Relaxed structures: Ga2SbAs

In Ga2SbAs, every Ga atom was replaced by Al or In. Each began in the structure of Ga2SbAs, and the atoms and the lattice relaxed within its symmetry.

Ga2SbAs (P3m1), relaxed in PBE+D3(BJ) (VASP):
{"group": "P3m1", "cell": {"a": 4.165, "c": 6.878}, "sites": [["As", "1b", "1/3", "2/3", 0.8745], ["Ga", "1a", 0, 0, 0.9857], ["Ga", "1b", "1/3", "2/3", 0.5155], ["Sb", "1a", 0, 0, 0.3723]]}

Ga2SbAs (P3m1), relaxed in r2SCAN+rVV10 (VASP):
{"group": "P3m1", "cell": {"a": 4.148, "c": 6.854}, "sites": [["As", "1b", "1/3", "2/3", 0.874], ["Ga", "1a", 0, 0, 0.9858], ["Ga", "1b", "1/3", "2/3", 0.5156], ["Sb", "1a", 0, 0, 0.3727]]}

Al2SbAs (P3m1), relaxed in PBE+D3(BJ) (VASP):
{"group": "P3m1", "cell": {"a": 4.167, "c": 6.881}, "sites": [["Al", "1a", 0, 0, 0.9837], ["Al", "1b", "1/3", "2/3", 0.5174], ["As", "1b", "1/3", "2/3", 0.8762], ["Sb", "1a", 0, 0, 0.3707]]}

In2SbAs (P3m1), relaxed in PBE+D3(BJ) (VASP):
{"group": "P3m1", "cell": {"a": 4.464, "c": 7.36}, "sites": [["As", "1b", "1/3", "2/3", 0.8757], ["In", "1a", 0, 0, 0.9859], ["In", "1b", "1/3", "2/3", 0.5149], ["Sb", "1a", 0, 0, 0.3715]]}

Al2SbAs (P3m1), held on the lattice of Ga2SbAs, relaxed in PBE (GPAW):
{"group": "P3m1", "cell": {"a": 4.227, "c": 6.966}, "sites": [["Al", "1a", 0, 0, 0.9847], ["Al", "1b", "1/3", "2/3", 0.516], ["As", "1b", "1/3", "2/3", 0.8754], ["Sb", "1a", 0, 0, 0.3719]]}

Al2SbAs (P3m1), held on the lattice of Ga2SbAs, relaxed in PBE+D3(BJ) (VASP):
{"group": "P3m1", "cell": {"a": 4.165, "c": 6.878}, "sites": [["Al", "1a", 0, 0, 0.9837], ["Al", "1b", "1/3", "2/3", 0.5174], ["As", "1b", "1/3", "2/3", 0.8762], ["Sb", "1a", 0, 0, 0.3707]]}
